Crystal record: TiMn2Sb (Fm-3m)

The starting structure is a calculated one from the Alexandria database (agm002191203).

Method
The geometry is from PBEsol (420 eV cutoff) under symmetry constraints. Values from the machine-learned potential PET-OMat-S follow a separate relaxation.

Computing times, on virtual CPUs of a shared AMD EPYC server
Method | k-points | One run
PBEsol | 10×10×10 | 29 s on 1 CPU
r2SCAN | 10×10×10 | 22 s on 1 CPU
PET-OMat-S | n/a | under 1 s on 1 CPU
PBEsol+DMFT (w2dynamics) | 10×10×10 | not given
One run is the wall time to compute the 4-atom cell from scratch, at fixed geometry with those k-points, plus any analysis of its bands, orbitals and charges, which differs between methods. DMFT's k-points and times are for primitive cells, which can have fewer atoms, and one run covers its bands and all the iterations of its loop.

The formation energy's elemental references include antiferromagnetic fcc Mn. The Fermi velocity is from interpolated bands, which at times puts it 10 to 20% too low. The density of states is a broadened average over interpolated bands, and can be 20% or more from the value at the Fermi level itself. The spins were started parallel, and another order may lie lower.

Structure
The crystal is cubic (Fm-3m). Its primitive cell in extended XYZ format, in Å:
4
Lattice="0 2.9975 2.9975 2.9975 0 2.9975 2.9975 2.9975 0" pbc="T T T"
Ti 0 0 0
Mn 1.499 1.499 1.499
Mn 4.496 4.496 4.496
Sb 2.997 2.997 2.997

Properties
Formation energy (eV/atom): PBEsol gives −0.267, PET-OMat-S gives −0.238
Spin moment per atom (μB): PBEsol gives 0.23
Volume per atom (Å³): PBEsol gives 13.47, PET-OMat-S gives 14.08
Bulk modulus (GPa): PBEsol gives 208, PET-OMat-S gives 178
Density of states at E_F (states/eV per atom): PBEsol gives 0.73
Shear modulus (GPa): PBEsol gives 109, PET-OMat-S gives 87
Debye temperature from elasticity (K): PBEsol gives 497, PET-OMat-S gives 447
Highest phonon at Γ (cm⁻¹): PBEsol gives 259, PET-OMat-S gives 240
Mean Fermi velocity (10⁵ m/s): PBEsol gives 2.2

It has no band gap in PBEsol, and the states at the Fermi level are mainly Mn d. The hybrid HSE06 in a DFT program has no result, as its electronic state failed the program's own checks. The hybrid HSE12s in a DFT program has no result, as its electronic state failed the program's own checks. Dynamical mean-field theory (PBEsol+DMFT in w2dynamics; U = 6 eV and J = 0.76 eV on Mn d; U = 3.7 eV and J = 0.57 eV on Ti d; a static U of 2 eV on Sb p) describes the paramagnet at 600 K. Such results depend on U and J, and some true Mott insulators stay metals. The paramagnet is a Fermi liquid. It has a mass enhancement of 1.6 and no large unscreened d moment.

Stability
At 0 K, PBEsol finds no imaginary vibration at the zone centre.